Computed properties of Ta4CoAl7 (Imm2)

This crystal was modelled from Ti4CoAl7 (Imm2; itself made from TiAl2 by substitution) by replacing Ti by Ta.

Method
PBE: plane-wave DFT (VASP), gave the structure
MACE-MPA-0: machine-learned potential, relaxed for itself

Computing times, on virtual CPUs of a shared server
Method | k-points | One run
PBE (VASP) | 8×8×8 | 3.3 min on 12 CPUs
MACE-MPA-0 | n/a | under 1 s on 1 CPU
One run is the wall time to compute the 12-atom cell from scratch, at fixed geometry with those k-points, plus any analysis of its bands, orbitals and charges, which differs between methods.

The density of states is a broadened average over interpolated bands, and can be 20% or more from the value at the Fermi level itself. The spins were started parallel, and another order may lie lower.

Properties
Property | Method and value
Formation energy (eV/atom) | PBE gives −0.234, MACE-MPA-0 gives −0.231
Spin moment per atom (μB) | PBE gives 0.05
Volume per atom (Å³) | PBE gives 15.77, MACE-MPA-0 gives 15.60
Bulk modulus (GPa) | MACE-MPA-0 gives 158
Density of states within 0.4 eV of E_F (states/eV per atom) | PBE gives 0.53

It has no band gap in PBE, and the states at the Fermi level are mainly Ta d and Co d. The force field EAM has no result, as its cell changes shape by over a third as it relaxes.

Stability
At 0 K, MACE-MPA-0 finds no imaginary vibration in a supercell of 48 atoms.

Structure
{"space_group": "Imm2 (No. 44)", "abc_angstrom": [3.898, 3.963, 24.509], "angles": [90, 90, 90], "sites": [["Al", "2a", 0, 0, 0.5918], ["Al", "2a", 0, 0, 0.7444], ["Al", "2a", 0, 0, 0.2447], ["Al", "2b", 0, 0.5, 0.3361], ["Al", "2b", 0, 0.5, 0.0023], ["Al", "2b", 0.5, 0, 0.0015], ["Al", "2a", 0, 0, 0.412], ["Ta", "2b", 0.5, 0, 0.3249], ["Ta", "2a", 0, 0, 0.0811], ["Ta", "2b", 0.5, 0, 0.1686], ["Ta", "2a", 0, 0, 0.9248], ["Co", "2b", 0, 0.5, 0.1679]]}